Relaxed structures: Bi2Te3

In Bi2Te3, a fraction x of the Bi atoms was replaced by Sb. Every composition used one cell of 20 atoms with 8 of these sites, and the atoms and the lattice relaxed.

BiSbTe3 (P2/m), relaxed in PBE+D3(BJ) (VASP):
{"group": "P2/m", "cell": {"a": 7.505, "b": 4.326, "c": 10.328, "beta": 104.07}, "sites": [["Bi", "2n", 0.1013, 0.5, 0.7986], ["Sb", "2m", 0.4003, 0, 0.1961], ["Te", "1a", 0, 0, 0], ["Te", "1e", 0.5, 0.5, 0], ["Te", "2m", 0.2177, 0, 0.6248], ["Te", "2n", 0.2977, 0.5, 0.3668]]}
